Ru4Co3Au2 (Fmm2)

This crystal was modelled from Ru4Ir5 (I4/mmm) by replacing Ir by Au, then replacing 60% of the Au by Co in an ordered pattern.

Our DFT code relaxed the cell in PBEsol, with our DFT code's soft PAW datasets, plane waves to 420 eV, Gaussian smearing of 0.1 eV. A copy was also relaxed with the hybrid HSEsol (our DFT code) and the machine-learned potential MACE-MPA-0.

Computing times, on virtual CPUs of a shared AMD EPYC server
Method | k-points | One run
PBEsol (our DFT code) | 9×9×9 | 2 min on 2 CPUs
TM (VASP) | 9×9×9 | not given
r2SCAN (Quantum ESPRESSO) | 9×9×9 | not given
HSEsol (our DFT code) | 9×9×9 | 3.6 min on 16 CPUs
MACE-MPA-0 | n/a | under 1 s on 1 CPU
One run is the wall time to compute the 9-atom cell from scratch, at fixed geometry with those k-points, plus any analysis of its bands, orbitals and charges, which differs between methods.

HSEsol tends to make a metal's bands too wide and its moments too large, so a GGA is often nearer to measurement. HSEsol is HSE06's screened hybrid on PBEsol in place of PBE. Bulk Ru4Co3Au2 was computed with parallel spins. At its relaxed geometry under PBEsol, the lower of two antiparallel starts ends about 15 meV per magnetic atom lower, so the moment, gap and stability given are not the ground state's.

data_Ru4Co3Au2
_symmetry_space_group_name_H-M 'Fmm2'
_symmetry_Int_Tables_number 42
_cell_length_a 3.726
_cell_length_b 11.391
_cell_length_c 11.231
_cell_angle_alpha 90
_cell_angle_beta 90
_cell_angle_gamma 90
loop_
_atom_site_label
_atom_site_fract_x
_atom_site_fract_y
_atom_site_fract_z
Ru1 0 0.3243 0.3369
Ru2 0 0.1772 0.1657
Au1 0 0 0.9939
Co1 0 0.1777 0.4979
Co2 0 0 0.3326
Au2 0 0 0.6725

Formation energy (eV/atom): PBEsol gives 0.256, MACE-MPA-0 gives 0.262
Spin moment per atom (μB): PBEsol gives 0.37, HSEsol gives 1.19
Volume per atom (Å³): PBEsol gives 13.24, MACE-MPA-0 gives 13.93
Bulk modulus (GPa): MACE-MPA-0 gives 197

It has no band gap in PBEsol, and the states at the Fermi level are mainly Co d and Ru d. It has none in HSEsol either. Local-orbital PBEsol in the program CP2K has no result, as it didn't converge within the allowed steps. The hybrid HSE06 in our DFT code has no result, as its relaxation didn't settle in 14 steps.

At 0 K, MACE-MPA-0 finds no imaginary vibration in a supercell of 72 atoms. In PBEsol it is unstable against its elements.